Relaxed structures: HfTaNbTiO8

In HfTaNbTiO8, every Ti atom was replaced by V or Zr. Each began in the structure of HfTaNbTiO8, and the atoms and the lattice relaxed within its symmetry.

HfTaNbTiO8 (Cmm2), spin-polarized, relaxed in TPSS (VASP):
{"group": "Cmm2", "cell": {"a": 6.782, "b": 6.79, "c": 6.217}, "sites": [["Hf", "2b", 0, 0.5, 0.5003], ["Nb", "2a", 0, 0, 0.2455], ["O", "4d", 0.1961, 0.5, 0.2401], ["O", "4d", 0.1978, 0.5, 0.7585], ["O", "4e", 0, 0.1925, 0.499], ["O", "4e", 0, 0.2046, 0.0042], ["Ta", "2b", 0, 0.5, 0.9941], ["Ti", "2a", 0, 0, 0.7566]]}

HfTaNbZrO8 (Cmm2), relaxed in TPSS (VASP):
{"group": "Cmm2", "cell": {"a": 6.891, "b": 6.904, "c": 6.278}, "sites": [["Hf", "2b", 0, 0.5, 0.498], ["Nb", "2a", 0, 0, 0.2483], ["O", "4d", 0.1927, 0.5, 0.7569], ["O", "4d", 0.1968, 0.5, 0.2391], ["O", "4e", 0, 0.2005, 0.4939], ["O", "4e", 0, 0.2065, 0.0112], ["Ta", "2b", 0, 0.5, 0.0008], ["Zr", "2a", 0, 0, 0.7505]]}

HfTaNbZrO8 (Cmm2), held on the lattice of HfTaNbTiO8, relaxed in PBE (VASP):
{"group": "Cmm2", "cell": {"a": 6.802, "b": 6.809, "c": 6.214}, "sites": [["Hf", "2b", 0, 0.5, 0.5022], ["Nb", "2a", 0, 0, 0.7506], ["O", "4d", 0.2003, 0, 0.5063], ["O", "4d", 0.2059, 0, 0.9885], ["O", "4e", 0, 0.3015, 0.7607], ["O", "4e", 0, 0.306, 0.2437], ["Ta", "2b", 0, 0.5, 0.9996], ["Zr", "2a", 0, 0, 0.2492]]}
